Relaxed structures: Ir

Biaxial strain was applied to pure Ir in the (001) plane. Positive strain is tensile. The atoms and the rest of the lattice relaxed, so that the only stress is the imposed one.

Ir (Fm-3m), -1.5% biaxial strain in the (001) plane, relaxed in LDA (VASP):
{"group": "I4/mmm", "cell": {"a": 2.663, "c": 3.873}, "sites": [["Ir", "2a", 0, 0, 0]]}

Ir (Fm-3m), -1.5% biaxial strain in the (001) plane, relaxed in PBE (SIESTA):
{"group": "I4/mmm", "cell": {"a": 2.691, "c": 3.914}, "sites": [["Ir", "2a", 0, 0, 0]]}

Ir (Fm-3m), +1.5% biaxial strain in the (001) plane, relaxed in LDA (VASP):
{"group": "I4/mmm", "cell": {"a": 2.744, "c": 3.776}, "sites": [["Ir", "2a", 0, 0, 0]]}

Ir (Fm-3m), +1.5% biaxial strain in the (001) plane, relaxed in PBE (SIESTA):
{"group": "I4/mmm", "cell": {"a": 2.773, "c": 3.815}, "sites": [["Ir", "2a", 0, 0, 0]]}

Ir (Fm-3m), +3% biaxial strain in the (001) plane, relaxed in LDA (VASP):
{"group": "I4/mmm", "cell": {"a": 2.785, "c": 3.731}, "sites": [["Ir", "2a", 0, 0, 0]]}

Ir (Fm-3m), +3% biaxial strain in the (001) plane, relaxed in PBE (SIESTA):
{"group": "I4/mmm", "cell": {"a": 2.814, "c": 3.766}, "sites": [["Ir", "2a", 0, 0, 0]]}

Ir (Fm-3m), +3% biaxial strain in the (001) plane, other dimensions held, relaxed in LDA (VASP):
{"group": "I4/mmm", "cell": {"a": 2.785, "c": 3.824}, "sites": [["Ir", "2a", 0, 0, 0]]}

Ir (Fm-3m), +3% biaxial strain in the (001) plane, other dimensions held, relaxed in PBE (SIESTA):
{"group": "I4/mmm", "cell": {"a": 2.814, "c": 3.864}, "sites": [["Ir", "2a", 0, 0, 0]]}
